Relaxed structures: CsTlSe

In CsTlSe, every Tl atom was replaced by K or In. Each began in the structure of CsTlSe, and the atoms and the lattice relaxed within its symmetry.

CsTlSe (C2/m), relaxed in PBEsol (our DFT code):
{"group": "C2/m", "cell": {"a": 12.723, "b": 4.798, "c": 8.167, "beta": 106.2}, "sites": [["Cs", "4i", 0.1091, 0, 0.3111], ["Se", "4i", 0.2004, 0, 0.7616], ["Tl", "4i", 0.1239, 0.5, 0.9178]]}

CsTlSe (C2/m), relaxed in AM05 (VASP):
{"group": "C2/m", "cell": {"a": 12.842, "b": 4.89, "c": 8.315, "beta": 106.16}, "sites": [["Cs", "4i", 0.1101, 0, 0.314], ["Se", "4i", 0.2013, 0, 0.7646], ["Tl", "4i", 0.1263, 0.5, 0.9179]]}

CsTlSe (C2/m), relaxed in rMS-RPBEl (VASP):
{"group": "C2/m", "cell": {"a": 13.122, "b": 5.079, "c": 8.582, "beta": 105.76}, "sites": [["Cs", "4i", 0.1113, 0, 0.3163], ["Se", "4i", 0.2007, 0, 0.7683], ["Tl", "4i", 0.1304, 0.5, 0.9214]]}

CsKSe (R-3m), relaxed in PBEsol (our DFT code):
{"group": "R-3m", "cell": {"a": 5.584, "c": 28.083}, "sites": [["Cs", "6c", 0, 0, 0.1246], ["K", "6c", 0, 0, 0.3722], ["Se", "6c", 0, 0, 0.2566]]}

CsKSe (started in R-3m), relaxed in AM05 (VASP):
{"group": "C2/m", "cell": {"a": 9.813, "b": 5.666, "c": 10.039, "beta": 109.02}, "sites": [["Cs", "4i", 0.1236, 0, 0.3707], ["K", "4i", 0.1282, 0.5, 0.8847], ["Se", "4i", 0.2433, 0.5, 0.2298]]}

CsKSe (started in R-3m), relaxed in rMS-RPBEl (VASP):
{"group": "C2/m", "cell": {"a": 10.111, "b": 5.837, "c": 10.349, "beta": 109.0}, "sites": [["Cs", "4i", 0.1222, 0, 0.3668], ["K", "4i", 0.1287, 0.5, 0.886], ["Se", "4i", 0.243, 0.5, 0.2292]]}

CsInSe (C2/m), relaxed in PBEsol (our DFT code):
{"group": "C2/m", "cell": {"a": 14.615, "b": 4.35, "c": 7.949, "beta": 110.28}, "sites": [["Cs", "4i", 0.1067, 0, 0.2892], ["In", "4i", 0.1331, 0.5, 0.8951], ["Se", "4i", 0.2127, 0, 0.7616]]}

CsInSe (C2/m), relaxed in AM05 (VASP):
{"group": "C2/m", "cell": {"a": 14.904, "b": 4.419, "c": 8.054, "beta": 110.51}, "sites": [["Cs", "4i", 0.108, 0, 0.2903], ["In", "4i", 0.135, 0.5, 0.8917], ["Se", "4i", 0.2153, 0, 0.7659]]}

CsInSe (C2/m), relaxed in rMS-RPBEl (VASP):
{"group": "C2/m", "cell": {"a": 15.52, "b": 4.544, "c": 8.3, "beta": 110.62}, "sites": [["Cs", "4i", 0.1079, 0, 0.2958], ["In", "4i", 0.1399, 0.5, 0.886], ["Se", "4i", 0.2216, 0, 0.7729]]}

CsKSe (C2/m), held on the lattice of CsTlSe, relaxed in r2SCAN (our DFT code):
{"group": "C2/m", "cell": {"a": 13.027, "b": 4.869, "c": 8.293, "beta": 106.61}, "sites": [["Cs", "4i", 0.1021, 0, 0.337], ["K", "4i", 0.1369, 0.5, 0.8753], ["Se", "4i", 0.2339, 0, 0.7461]]}

CsKSe (C2/m), held on the lattice of CsTlSe, relaxed in PBEsol (our DFT code):
{"group": "C2/m", "cell": {"a": 12.722, "b": 4.798, "c": 8.167, "beta": 106.21}, "sites": [["Cs", "4i", 0.1017, 0, 0.3389], ["K", "4i", 0.1352, 0.5, 0.8762], ["Se", "4i", 0.2349, 0, 0.745]]}

CsKSe (C2/m), held on the lattice of CsTlSe, relaxed in AM05 (VASP):
{"group": "C2/m", "cell": {"a": 12.848, "b": 4.89, "c": 8.314, "beta": 106.16}, "sites": [["Cs", "4i", 0.1061, 0, 0.3406], ["K", "4i", 0.1381, 0.5, 0.8786], ["Se", "4i", 0.2324, 0, 0.7461]]}

CsKSe (C2/m), held on the lattice of CsTlSe, relaxed in rMS-RPBEl (VASP):
{"group": "C2/m", "cell": {"a": 13.124, "b": 5.081, "c": 8.583, "beta": 105.76}, "sites": [["Cs", "4i", 0.1118, 0, 0.3431], ["K", "4i", 0.1404, 0.5, 0.8823], ["Se", "4i", 0.2277, 0, 0.7474]]}
